Relaxed structures: CdZn2P2

Hydrostatic pressure was applied to CdZn2P2. The atoms and the lattice relaxed at each pressure.

CdZn2P2 (P-42m), at 5 GPa, relaxed in PBEsol (Quantum ESPRESSO):
{"group": "P-42m", "cell": {"a": 5.636, "c": 5.773}, "sites": [["Cd", "2f", 0, 0.5, 0.5], ["P", "4n", 0.238, 0.238, 0.7779], ["Zn", "1c", 0, 0, 0.5], ["Zn", "1d", 0.5, 0.5, 0], ["Zn", "2e", 0, 0.5, 0]]}

CdZn2P2 (P-42m), at 10 GPa, relaxed in PBEsol (Quantum ESPRESSO):
{"group": "P-42m", "cell": {"a": 5.545, "c": 5.693}, "sites": [["Cd", "2f", 0, 0.5, 0.5], ["P", "4n", 0.2368, 0.2368, 0.7786], ["Zn", "1c", 0, 0, 0.5], ["Zn", "1d", 0.5, 0.5, 0], ["Zn", "2e", 0, 0.5, 0]]}

CdZn2P2 (P-42m), at 15 GPa, relaxed in PBEsol (Quantum ESPRESSO):
{"group": "P-42m", "cell": {"a": 5.47, "c": 5.629}, "sites": [["Cd", "2f", 0, 0.5, 0.5], ["P", "4n", 0.2358, 0.2358, 0.7793], ["Zn", "1c", 0, 0, 0.5], ["Zn", "1d", 0.5, 0.5, 0], ["Zn", "2e", 0, 0.5, 0]]}
